Relaxed structures: PuCl3

In PuCl3, one Pu atom in 6 was replaced by Ca, Ti or La. All runs used one cell of 24 atoms, in which the atoms and the lattice relaxed.

Ca substituting for Pu in PuCl3 (P63/m), 1 in 6, spin-polarized, relaxed in PBEsol:
{"group": "R3", "cell": {"a": 12.636, "c": 12.383}, "sites": [["Ca", "3a", 0, 0, 0.2501], ["Cl", "9b", 0.0729, 0.1736, 0.75], ["Cl", "9b", 0.0741, 0.1772, 0.081], ["Cl", "9b", 0.0756, 0.177, 0.4199], ["Cl", "9b", 0.1707, 0.7684, 0.9152], ["Cl", "9b", 0.1759, 0.7709, 0.2512], ["Cl", "9b", 0.176, 0.7708, 0.583], ["Pu", "3a", 0, 0, 0.5808], ["Pu", "3a", 0, 0, 0.9203], ["Pu", "9b", 0.0001, 0.6647, 0.7493]]}

Ti substituting for Pu in PuCl3 (P63/m), 1 in 6, spin-polarized, relaxed in PBEsol:
{"group": "R3", "cell": {"a": 13.112, "c": 11.656}, "sites": [["Cl", "9b", 0.0646, 0.1677, 0.0766], ["Cl", "9b", 0.0668, 0.1643, 0.7204], ["Cl", "9b", 0.0746, 0.1588, 0.4472], ["Cl", "9b", 0.1566, 0.7851, 0.2642], ["Cl", "9b", 0.1711, 0.7583, 0.5711], ["Cl", "9b", 0.1878, 0.779, 0.9205], ["Pu", "3a", 0, 0, 0.2548], ["Pu", "3a", 0, 0, 0.9005], ["Pu", "9b", 0.008, 0.6862, 0.0858], ["Ti", "3a", 0, 0, 0.5869]]}

La substituting for Pu in PuCl3 (P63/m), 1 in 6, spin-polarized, relaxed in PBEsol:
{"group": "R3", "cell": {"a": 12.67, "c": 12.565}, "sites": [["Cl", "9b", 0.0729, 0.1756, 0.0829], ["Cl", "9b", 0.0736, 0.1771, 0.7538], ["Cl", "9b", 0.0736, 0.1772, 0.4133], ["Cl", "9b", 0.1732, 0.7699, 0.2495], ["Cl", "9b", 0.1744, 0.7693, 0.5838], ["Cl", "9b", 0.1752, 0.7688, 0.9166], ["La", "3a", 0, 0, 0.5832], ["Pu", "3a", 0, 0, 0.2484], ["Pu", "3a", 0, 0, 0.9186], ["Pu", "9b", 0.0005, 0.6671, 0.75]]}
